InAl4N3As2 (R3m)

InAl4N3As2 was derived from InGa4P3As2 (R3m; itself made from GaP by substitution) by replacing P by N, then replacing Ga by Al.

The geometry is from r2SCAN (our DFT code, 500 eV cutoff) under symmetry constraints. Values from the hybrid HSE06 (our DFT code), PBEsol (our DFT code) and the machine-learned potential MACE-MPA-0 follow a separate relaxation.

Computing times, on virtual CPUs of a shared AMD EPYC server
Method | k-points | One run
r2SCAN (our DFT code) | 9×9×9 | 1.9 min on 1 CPU
PBEsol (our DFT code) | 9×9×9 | 83 s on 1 CPU
r2SCAN (our DFT code, second run) | 9×9×9 | 83 s on 1 CPU
HSE06 (our DFT code) | 9×9×9 | 79 s on 12 CPUs
HSE12 (our DFT code) | 9×9×9 | 90 s on 12 CPUs
MACE-MPA-0 | n/a | under 1 s on 1 CPU
One run is the wall time to compute the 10-atom cell from scratch, at fixed geometry with those k-points, plus any analysis of its bands, orbitals and charges, which differs between methods.

HSE06 tends to make a metal's bands too wide and its moments too large, so a GGA is often nearer to measurement. The density of states is a broadened average over interpolated bands, and can be 20% or more from the value at the Fermi level itself.

The crystal is trigonal (R3m). Its primitive cell in POSCAR format:
InAl4N3As2
1.0
-1.7615 0 3.0509
-3.5229 0 0
1.7615 -14.7268 -1.017
N Al As In
3 4 2 1
Direct
0.5546 0.5546 0.6637
0.7435 0.7435 0.2306
0.3558 0.3558 0.0673
0.0105 0.0105 0.0315
0.5966 0.5966 0.7898
0.7862 0.7862 0.3586
0.3983 0.3983 0.195
0.9557 0.9557 0.8672
0.145 0.145 0.4349
0.2038 0.2038 0.6115

Property | r2SCAN | HSE06 | PBEsol | MACE-MPA-0
Formation energy (eV/atom) | −0.595 | −0.503 | −0.473 | −0.575
Volume per atom (Å³) | 15.83 | 15.77 | 15.68 | 15.90
Bulk modulus (GPa) | n/a | n/a | n/a | 107
Density of states at E_F (states/eV per atom) | 0.09 | 0.07 | 0.16 | n/a
Highest phonon at Γ (cm⁻¹) | 718 | n/a | 700 | 727

It has no band gap in r2SCAN. It has none in HSE06 or HSE12 either. VdW-DF2 in the program VASP disagrees on the volume per atom, giving 17.18 Å³.

At 0 K, r2SCAN finds no imaginary vibration at the zone centre.